Relaxed structures: NiSi

A uniaxial stress strained NiSi along [010]. Positive strain is tensile. The atoms and the rest of the lattice relaxed, so that the only stress is the imposed one.

NiSi (Pnma), relaxed in rev-vdW-DF2 (VASP):
{"group": "Pnma", "cell": {"a": 5.131, "b": 3.384, "c": 5.578}, "sites": [["Ni", "4c", 0.0085, 0.25, 0.8113], ["Si", "4c", 0.1803, 0.25, 0.4139]]}

NiSi (Pnma), relaxed in MS2 (VASP):
{"group": "Pnma", "cell": {"a": 5.064, "b": 3.386, "c": 5.471}, "sites": [["Ni", "4c", 0.0109, 0.25, 0.8146], ["Si", "4c", 0.1777, 0.25, 0.4102]]}

NiSi (Pnma), relaxed in HISS (our DFT code):
{"group": "Pnma", "cell": {"a": 5.131, "b": 3.272, "c": 5.531}, "sites": [["Ni", "4c", 0.007, 0.25, 0.8124], ["Si", "4c", 0.18, 0.25, 0.4177]]}

NiSi (Pnma), +0.75% uniaxial strain along [010], relaxed in r2SCAN (our DFT code):
{"group": "Pnma", "cell": {"a": 5.076, "b": 3.391, "c": 5.537}, "sites": [["Ni", "4c", 0.0081, 0.25, 0.8109], ["Si", "4c", 0.1786, 0.25, 0.4137]]}

NiSi (Pnma), +0.75% uniaxial strain along [010], relaxed in PBEsol (our DFT code):
{"group": "Pnma", "cell": {"a": 5.065, "b": 3.401, "c": 5.486}, "sites": [["Ni", "4c", 0.0099, 0.25, 0.8128], ["Si", "4c", 0.1784, 0.25, 0.4104]]}

NiSi (Pnma), +0.75% uniaxial strain along [010], relaxed in SOGGA (VASP):
{"group": "Pnma", "cell": {"a": 5.045, "b": 3.407, "c": 5.437}, "sites": [["Ni", "4c", 0.0115, 0.25, 0.8147], ["Si", "4c", 0.1766, 0.25, 0.4083]]}

NiSi (Pnma), +0.75% uniaxial strain along [010], relaxed in rev-vdW-DF2 (VASP):
{"group": "Pnma", "cell": {"a": 5.118, "b": 3.409, "c": 5.56}, "sites": [["Ni", "4c", 0.0087, 0.25, 0.8113], ["Si", "4c", 0.1801, 0.25, 0.4124]]}

NiSi (Pnma), +0.75% uniaxial strain along [010], relaxed in HISS (our DFT code):
{"group": "Pnma", "cell": {"a": 5.119, "b": 3.295, "c": 5.514}, "sites": [["Ni", "4c", 0.0072, 0.25, 0.8125], ["Si", "4c", 0.1797, 0.25, 0.4164]]}

NiSi (Pnma), +0.75% uniaxial strain along [010], relaxed in HSE06 (our DFT code):
{"group": "Pnma", "cell": {"a": 5.141, "b": 3.318, "c": 5.548}, "sites": [["Ni", "4c", 0.0073, 0.25, 0.8122], ["Si", "4c", 0.1799, 0.25, 0.4163]]}

NiSi (Pnma), +1.5% uniaxial strain along [010], relaxed in r2SCAN (our DFT code):
{"group": "Pnma", "cell": {"a": 5.062, "b": 3.416, "c": 5.519}, "sites": [["Ni", "4c", 0.0083, 0.25, 0.811], ["Si", "4c", 0.1784, 0.25, 0.4122]]}

NiSi (Pnma), +1.5% uniaxial strain along [010], relaxed in PBEsol (our DFT code):
{"group": "Pnma", "cell": {"a": 5.055, "b": 3.426, "c": 5.463}, "sites": [["Ni", "4c", 0.0102, 0.25, 0.8131], ["Si", "4c", 0.1781, 0.25, 0.4087]]}

NiSi (Pnma), +1.5% uniaxial strain along [010], relaxed in SOGGA (VASP):
{"group": "Pnma", "cell": {"a": 5.032, "b": 3.432, "c": 5.413}, "sites": [["Ni", "4c", 0.0119, 0.25, 0.8149], ["Si", "4c", 0.1762, 0.25, 0.4064]]}

NiSi (Pnma), +1.5% uniaxial strain along [010], relaxed in rev-vdW-DF2 (VASP):
{"group": "Pnma", "cell": {"a": 5.105, "b": 3.434, "c": 5.541}, "sites": [["Ni", "4c", 0.0089, 0.25, 0.8114], ["Si", "4c", 0.1799, 0.25, 0.4109]]}

NiSi (Pnma), +1.5% uniaxial strain along [010], relaxed in HISS (our DFT code):
{"group": "Pnma", "cell": {"a": 5.106, "b": 3.32, "c": 5.495}, "sites": [["Ni", "4c", 0.0075, 0.25, 0.8126], ["Si", "4c", 0.1793, 0.25, 0.415]]}

NiSi (Pnma), +1.5% uniaxial strain along [010], relaxed in HSE06 (our DFT code):
{"group": "Pnma", "cell": {"a": 5.13, "b": 3.342, "c": 5.526}, "sites": [["Ni", "4c", 0.0076, 0.25, 0.8124], ["Si", "4c", 0.1795, 0.25, 0.4149]]}

NiSi (Pnma), +2.25% uniaxial strain along [010], relaxed in r2SCAN (our DFT code):
{"group": "Pnma", "cell": {"a": 5.051, "b": 3.442, "c": 5.498}, "sites": [["Ni", "4c", 0.0086, 0.25, 0.8111], ["Si", "4c", 0.1781, 0.25, 0.4107]]}

NiSi (Pnma), +2.25% uniaxial strain along [010], relaxed in PBEsol (our DFT code):
{"group": "Pnma", "cell": {"a": 5.044, "b": 3.451, "c": 5.44}, "sites": [["Ni", "4c", 0.0105, 0.25, 0.8133], ["Si", "4c", 0.1777, 0.25, 0.4071]]}

NiSi (Pnma), +2.25% uniaxial strain along [010], relaxed in SOGGA (VASP):
{"group": "Pnma", "cell": {"a": 5.021, "b": 3.457, "c": 5.388}, "sites": [["Ni", "4c", 0.0123, 0.25, 0.8152], ["Si", "4c", 0.1757, 0.25, 0.4046]]}

NiSi (Pnma), +2.25% uniaxial strain along [010], relaxed in rev-vdW-DF2 (VASP):
{"group": "Pnma", "cell": {"a": 5.094, "b": 3.459, "c": 5.52}, "sites": [["Ni", "4c", 0.0092, 0.25, 0.8115], ["Si", "4c", 0.1797, 0.25, 0.4093]]}

NiSi (Pnma), +2.25% uniaxial strain along [010], relaxed in MS2 (VASP):
{"group": "Pnma", "cell": {"a": 5.031, "b": 3.462, "c": 5.41}, "sites": [["Ni", "4c", 0.0112, 0.25, 0.8145], ["Si", "4c", 0.1773, 0.25, 0.4054]]}

NiSi (Pnma), +2.25% uniaxial strain along [010], relaxed in HISS (our DFT code):
{"group": "Pnma", "cell": {"a": 5.091, "b": 3.344, "c": 5.475}, "sites": [["Ni", "4c", 0.0078, 0.25, 0.8127], ["Si", "4c", 0.179, 0.25, 0.4135]]}

NiSi (Pnma), +2.25% uniaxial strain along [010], relaxed in HSE06 (our DFT code):
{"group": "Pnma", "cell": {"a": 5.112, "b": 3.367, "c": 5.508}, "sites": [["Ni", "4c", 0.0079, 0.25, 0.8124], ["Si", "4c", 0.1793, 0.25, 0.4134]]}

NiSi (Pnma), +2.25% uniaxial strain along [010], relaxed in AM05 (SIESTA):
{"group": "Pnma", "cell": {"a": 5.03, "b": 3.452, "c": 5.409}, "sites": [["Ni", "4c", 0.0126, 0.25, 0.8158], ["Si", "4c", 0.1738, 0.25, 0.4054]]}

NiSi (Pnma), +2.25% uniaxial strain along [010], other dimensions held, relaxed in r2SCAN (our DFT code):
{"group": "Pnma", "cell": {"a": 5.088, "b": 3.442, "c": 5.559}, "sites": [["Ni", "4c", 0.0075, 0.25, 0.8099], ["Si", "4c", 0.1794, 0.25, 0.4126]]}

NiSi (Pnma), +2.25% uniaxial strain along [010], other dimensions held, relaxed in PBEsol (our DFT code):
{"group": "Pnma", "cell": {"a": 5.08, "b": 3.451, "c": 5.506}, "sites": [["Ni", "4c", 0.0093, 0.25, 0.812], ["Si", "4c", 0.1792, 0.25, 0.4091]]}

NiSi (Pnma), +2.25% uniaxial strain along [010], other dimensions held, relaxed in SOGGA (VASP):
{"group": "Pnma", "cell": {"a": 5.059, "b": 3.457, "c": 5.46}, "sites": [["Ni", "4c", 0.011, 0.25, 0.8138], ["Si", "4c", 0.1773, 0.25, 0.407]]}

NiSi (Pnma), +2.25% uniaxial strain along [010], other dimensions held, relaxed in rev-vdW-DF2 (VASP):
{"group": "Pnma", "cell": {"a": 5.131, "b": 3.459, "c": 5.579}, "sites": [["Ni", "4c", 0.0082, 0.25, 0.8103], ["Si", "4c", 0.1809, 0.25, 0.4111]]}

NiSi (Pnma), +2.25% uniaxial strain along [010], other dimensions held, relaxed in HISS (our DFT code):
{"group": "Pnma", "cell": {"a": 5.13, "b": 3.344, "c": 5.535}, "sites": [["Ni", "4c", 0.0067, 0.25, 0.8117], ["Si", "4c", 0.1801, 0.25, 0.4153]]}

NiSi (Pnma), +2.25% uniaxial strain along [010], other dimensions held, relaxed in HSE06 (our DFT code):
{"group": "Pnma", "cell": {"a": 5.156, "b": 3.367, "c": 5.564}, "sites": [["Ni", "4c", 0.0068, 0.25, 0.8115], ["Si", "4c", 0.1803, 0.25, 0.4151]]}
